Crystal record: TaW3Mo3 (Cm)

The starting structure is that of W (Im-3m), with 3/7 of the W replaced by Mo and 1/7 of the W replaced by Ta in one ordered arrangement.

How was it computed?
We optimised the atoms and lattice with plane-wave PBE in GPAW, keeping the symmetry. For comparison we relaxed it with the machine-learned potential SevenNet-0.

Computing times, on virtual CPUs of a shared server
Method | k-points | One run
PBE (GPAW) | 14×9×9 | 6 min on 8 CPUs
r2SCAN (VASP) | 14×9×9 | not given
SevenNet-0 | n/a | under 1 s on 1 CPU
One run is the wall time to compute the 7-atom cell from scratch, at fixed geometry with those k-points, plus any analysis of its bands, orbitals and charges, which differs between methods.

The density of states is a broadened average over interpolated bands, and can be 20% or more from the value at the Fermi level itself. The k-mesh alone can make changes of about 3% in the density of states, so its trend here is hardly resolved.

What does the calculation predict?
Method | Formation energy (eV/atom) | Volume per atom (Å³) | Bulk modulus (GPa) | Density of states at E_F (states/eV per atom)
PBE | −0.053 | 16.22 | n/a | 0.45
SevenNet-0 | −0.117 | 16.37 | 265 | n/a

It has no band gap in PBE, and the states at the Fermi level are mainly Mo d and W d.

What is known of its stability?
At 0 K, SevenNet-0 finds no imaginary vibration in a supercell of 56 atoms.

Where are the atoms?
The crystal is monoclinic (Cm). Its primitive cell in POSCAR format:
TaW3Mo3
1.0
0 -0.2706 -2.7512
-4.5003 0 0
2.2502 9.1722 0.0005
Mo Ta W
3 1 3
Direct
0.716 0.5721 0.1443
0.2856 0.4302 0.8604
0.8574 0.2841 0.5683
0.5713 0.8573 0.7145
0.0087 0.0014 0.0028
0.132 0.7128 0.4256
0.429 0.1421 0.2841